Hexagonal K3NiSi2O7 from first principles

The starting structure is that of K3ScSi2O7 (P63/mmc), with Sc replaced by Ni.

VASP relaxed the atoms and the lattice in PBE+U, with PBE PAW potentials (O, Si, K_sv, Ni_pv), a 520 eV cutoff, Gaussian smearing of 0.05 eV, U = 6.2 eV on Ni d and 5×5×2 k-points along the computed cell's own vectors. r2SCAN was run once at that geometry, with no U, from the same starting spins. The spins are collinear and spin–orbit coupling is left out, so no moment has an orbital part. An atom's moment is the part within a sphere round it, so the atoms' moments needn't add up to the cell's. In a test, such moments on V to Ni lay typically 0.2 to 0.4 μB from measured ordered moments. In a test, a search of spin orders like the one below ended with antiparallel spins for three in four known antiferromagnets, and with parallel ones for seven in eight ferromagnets.

Computing times, on virtual CPUs of a shared server
Method | k-points | Work | Runs | Total CPU time
PBE+U (VASP) | 5×5×2 | 1 cell of 26 atoms, relaxed | 10 | 9.1 h
r2SCAN (VASP) | 5×5×2 | 1 cell of 26 atoms, fixed geometry | 1 | 57 min
A total includes any relaxation, mostly from another method's geometry, and further runs for band edges, spin states, other properties or references, whose cells and meshes can differ.

In a metal, r2SCAN tends to overstate moments. The PBE+U formation energy is against the pure elements, each relaxed by the same method but with no U on Ni. It includes the fitted corrections of Wang et al. (2021) that the Materials Project uses: −0.687 eV for each O and −2.541 eV for each Ni. In a test on known compounds, such values lay typically 0.05 eV per atom from measured enthalpies, and over 0.18 in one case of ten. It doesn't show whether the crystal is stable against other compounds.

The crystal is hexagonal (P63/mmc). Its 26-atom cell in fractional coordinates:
a, b, c = 5.638, 5.638, 13.902 Å; α, β, γ = 90°, 90°, 120°
O 0.1744 0.8256 0.9067
O 0.1744 0.3488 0.5933
O 0.3488 0.1744 0.0933
O 0.8256 0.6512 0.4067
O 0.8256 0.1744 0.4067
O 0.8256 0.1744 0.0933
O 0.1744 0.8256 0.5933
O 0.8256 0.6512 0.0933
O 0.1744 0.3488 0.9067
O 0.3488 0.1744 0.4067
O 0.6512 0.8256 0.5933
O 0.6512 0.8256 0.9067
O 0.3333 0.6667 0.75
O 0.6667 0.3333 0.25
Si 0.6667 0.3333 0.1299
Si 0.3333 0.6667 0.8701
Si 0.3333 0.6667 0.6299
Si 0.6667 0.3333 0.3701
K 0.6667 0.3333 0.9127
K 0 0 0.75
K 0.3333 0.6667 0.0873
K 0.6667 0.3333 0.5873
K 0.3333 0.6667 0.4127
K 0 0 0.25
Ni 0 0 0
Ni 0 0 0.5

Spin moments in μB, in the same order of atoms:
PBE+U: 0.16 0.16 0.16 0.16 0.16 0.16 0.16 0.16 0.16 0.16 0.16 0.16 0.03 0.03 0.00 0.00 0.00 0.00 0.00 0.00 0.00 0.00 0.00 0.00 1.84 1.84
r2SCAN: 0.16 0.16 0.16 0.16 0.16 0.16 0.16 0.16 0.16 0.16 0.16 0.16 0.01 0.01 0.01 0.01 0.01 0.01 0.00 0.00 0.00 0.00 0.00 0.00 1.90 1.90

Net spin moment of the 26-atom cell: PBE+U gives 6.00 μB, r2SCAN gives 6.00 μB
Formation energy: PBE+U gives −2.383 eV/atom
Volume: PBE+U gives 14.72 Å³ per atom

In PBE+U the state given has parallel spins, and no gap or one of under 0.1 eV. Its spins started with sizes of 3 μB on Ni. The crystal was first relaxed from a start with parallel spins, and one other pattern of signs was then tried at that geometry. The first state is the one given. The other had antiparallel spins that cancel, and lay 5 meV per atom of Ni above it. So small a difference leaves the true order open. The relaxation kept the symmetry of the atoms and their starting spins. Any distortions of under 0.02 Å were then averaged out.